Relaxed structures: NiSi

In NiSi, every Si atom was replaced by Al, Ge or Sn. Each began in the structure of NiSi, and the atoms and the lattice relaxed within its symmetry.

NiSi (Pmmn), relaxed in SCAN+rVV10 (VASP):
{"group": "Pmmn", "origin": 2, "cell": {"a": 2.944, "b": 3.252, "c": 4.661}, "sites": [["Ni", "2a", 0.25, 0.25, 0.841], ["Si", "2a", 0.25, 0.25, 0.3398]]}

NiAl (Pmmn), relaxed in SCAN+rVV10 (VASP):
{"group": "Pmmn", "origin": 2, "cell": {"a": 2.704, "b": 3.544, "c": 5.014}, "sites": [["Al", "2a", 0.25, 0.25, 0.3354], ["Ni", "2a", 0.25, 0.25, 0.8501]]}

NiAl (Pmmn), relaxed in r2SCAN (our DFT code):
{"group": "Pmmn", "origin": 2, "cell": {"a": 2.693, "b": 3.591, "c": 5.047}, "sites": [["Al", "2a", 0.25, 0.25, 0.3393], ["Ni", "2a", 0.25, 0.25, 0.8527]]}

NiAl (Pmmn), relaxed in HSE06 (our DFT code):
{"group": "Pmmn", "origin": 2, "cell": {"a": 2.724, "b": 3.553, "c": 5.075}, "sites": [["Al", "2a", 0.25, 0.25, 0.3345], ["Ni", "2a", 0.25, 0.25, 0.8493]]}

NiAl (Pmmn), relaxed in LDA (CP2K):
{"group": "Pmmn", "origin": 2, "cell": {"a": 2.657, "b": 3.539, "c": 4.968}, "sites": [["Al", "2a", 0.25, 0.25, 0.3382], ["Ni", "2a", 0.25, 0.25, 0.8534]]}

NiGe (Pmmn), relaxed in PBEsol (our DFT code):
{"group": "Pmmn", "origin": 2, "cell": {"a": 3.21, "b": 3.308, "c": 4.811}, "sites": [["Ge", "2a", 0.25, 0.25, 0.333], ["Ni", "2a", 0.25, 0.25, 0.844]]}

NiGe (Pmmn), relaxed in SCAN+rVV10 (VASP):
{"group": "Pmmn", "origin": 2, "cell": {"a": 3.245, "b": 3.251, "c": 4.776}, "sites": [["Ge", "2a", 0.25, 0.25, 0.3317], ["Ni", "2a", 0.25, 0.25, 0.8411]]}

NiGe (Pmmn), relaxed in r2SCAN (our DFT code):
{"group": "Pmmn", "origin": 2, "cell": {"a": 3.301, "b": 3.304, "c": 4.761}, "sites": [["Ge", "2a", 0.25, 0.25, 0.3332], ["Ni", "2a", 0.25, 0.25, 0.8422]]}

NiGe (Pmmn), relaxed in LDA (CP2K):
{"group": "Pmmn", "origin": 2, "cell": {"a": 3.183, "b": 3.271, "c": 4.741}, "sites": [["Ge", "2a", 0.25, 0.25, 0.3316], ["Ni", "2a", 0.25, 0.25, 0.8453]]}

NiSn (Pmmn), unstable to distortion according to a learned potential, relaxed in PBEsol (our DFT code):
{"group": "Pmmn", "origin": 2, "cell": {"a": 3.519, "b": 3.553, "c": 5.201}, "sites": [["Ni", "2a", 0.25, 0.25, 0.1619], ["Sn", "2a", 0.25, 0.25, 0.6794]]}

NiSn (Pmmn), unstable to distortion according to a learned potential, relaxed in AM05 (VASP):
{"group": "Pmmn", "origin": 2, "cell": {"a": 3.508, "b": 3.523, "c": 5.229}, "sites": [["Ni", "2a", 0.25, 0.25, 0.159], ["Sn", "2a", 0.25, 0.25, 0.6784]]}

NiSn (Pmmn), unstable to distortion according to a learned potential, relaxed in SCAN+rVV10 (VASP):
{"group": "Pmmn", "origin": 2, "cell": {"a": 3.551, "b": 3.561, "c": 5.132}, "sites": [["Ni", "2a", 0.25, 0.25, 0.1597], ["Sn", "2a", 0.25, 0.25, 0.6779]]}

NiSn (Pmmn), unstable to distortion according to a learned potential, relaxed in r2SCAN (our DFT code):
{"group": "Pmmn", "origin": 2, "cell": {"a": 3.543, "b": 3.619, "c": 5.177}, "sites": [["Ni", "2a", 0.25, 0.25, 0.1651], ["Sn", "2a", 0.25, 0.25, 0.6798]]}

NiSn (Pmmn), unstable to distortion according to a learned potential, relaxed in HSE06 (our DFT code):
{"group": "Pmmn", "origin": 2, "cell": {"a": 3.509, "b": 3.597, "c": 5.199}, "sites": [["Ni", "2a", 0.25, 0.25, 0.1623], ["Sn", "2a", 0.25, 0.25, 0.679]]}

NiSn (Pmmn), unstable to distortion according to a learned potential, relaxed in HSE03 (our DFT code):
{"group": "Pmmn", "origin": 2, "cell": {"a": 3.519, "b": 3.598, "c": 5.206}, "sites": [["Ni", "2a", 0.25, 0.25, 0.1629], ["Sn", "2a", 0.25, 0.25, 0.6793]]}

NiSn (Pmmn), unstable to distortion according to a learned potential, relaxed in LDA (CP2K):
{"group": "Pmmn", "origin": 2, "cell": {"a": 3.485, "b": 3.496, "c": 5.161}, "sites": [["Ni", "2a", 0.25, 0.25, 0.1582], ["Sn", "2a", 0.25, 0.25, 0.68]]}

NiGe (Pmmn), held on the lattice of NiSi, relaxed in PBEsol (our DFT code):
{"group": "Pmmn", "origin": 2, "cell": {"a": 2.964, "b": 3.263, "c": 4.673}, "sites": [["Ge", "2a", 0.25, 0.25, 0.3369], ["Ni", "2a", 0.25, 0.25, 0.8479]]}

NiGe (Pmmn), held on the lattice of NiSi, relaxed in SCAN+rVV10 (VASP):
{"group": "Pmmn", "origin": 2, "cell": {"a": 2.944, "b": 3.251, "c": 4.662}, "sites": [["Ge", "2a", 0.25, 0.25, 0.3353], ["Ni", "2a", 0.25, 0.25, 0.8457]]}

NiGe (Pmmn), held on the lattice of NiSi, relaxed in r2SCAN (our DFT code):
{"group": "Pmmn", "origin": 2, "cell": {"a": 2.968, "b": 3.267, "c": 4.668}, "sites": [["Ge", "2a", 0.25, 0.25, 0.3371], ["Ni", "2a", 0.25, 0.25, 0.8474]]}

NiGe (Pmmn), held on the lattice of NiSi, relaxed in HSE06 (our DFT code):
{"group": "Pmmn", "origin": 2, "cell": {"a": 2.959, "b": 3.263, "c": 4.672}, "sites": [["Ge", "2a", 0.25, 0.25, 0.3364], ["Ni", "2a", 0.25, 0.25, 0.8475]]}

NiGe (Pmmn), held on the lattice of NiSi, relaxed in LDA (CP2K):
{"group": "Pmmn", "origin": 2, "cell": {"a": 2.94, "b": 3.233, "c": 4.618}, "sites": [["Ge", "2a", 0.25, 0.25, 0.3359], ["Ni", "2a", 0.25, 0.25, 0.8484]]}
